Relaxed structures: Y3O

In Y3O, every Y atom was replaced by In, La or Lu. Each began in the structure of Y3O, and the atoms and the lattice relaxed within its symmetry.

Y3O (R-3c), relaxed in r2SCAN (VASP):
{"group": "R-3c", "cell": {"a": 6.199, "c": 16.837}, "sites": [["O", "6b", 0, 0, 0], ["Y", "18e", 0, 0.3529, 0.25]]}

Y3O (R-3c), relaxed in PBEsol (VASP):
{"group": "R-3c", "cell": {"a": 6.104, "c": 16.601}, "sites": [["O", "6b", 0, 0, 0], ["Y", "18e", 0, 0.3511, 0.25]]}

In3O (R-3c), unstable to distortion according to a learned potential, relaxed in r2SCAN (VASP):
{"group": "R-3c", "cell": {"a": 6.184, "c": 14.795}, "sites": [["In", "18e", 0, 0.3058, 0.75], ["O", "6b", 0, 0, 0]]}

In3O (R-3c), unstable to distortion according to a learned potential, relaxed in PBEsol (VASP):
{"group": "R-3c", "cell": {"a": 6.131, "c": 14.757}, "sites": [["In", "18e", 0, 0.306, 0.75], ["O", "6b", 0, 0, 0]]}

La3O (R-3c), relaxed in PBEsol (VASP):
{"group": "R-3c", "cell": {"a": 6.434, "c": 17.451}, "sites": [["La", "18e", 0, 0.3499, 0.75], ["O", "6b", 0, 0, 0]]}

Lu3O (R-3c), relaxed in PBEsol (VASP):
{"group": "R-3c", "cell": {"a": 5.912, "c": 16.081}, "sites": [["Lu", "18e", 0, 0.3456, 0.25], ["O", "6b", 0, 0, 0]]}

Lu3O (R-3c), held on the lattice of Y3O, relaxed in r2SCAN (VASP):
{"group": "R-3c", "cell": {"a": 6.199, "c": 16.835}, "sites": [["Lu", "18e", 0, 0.3518, 0.75], ["O", "6b", 0, 0, 0]]}

Lu3O (R-3c), held on the lattice of Y3O, relaxed in PBEsol (VASP):
{"group": "R-3c", "cell": {"a": 6.104, "c": 16.602}, "sites": [["Lu", "18e", 0, 0.35, 0.75], ["O", "6b", 0, 0, 0]]}
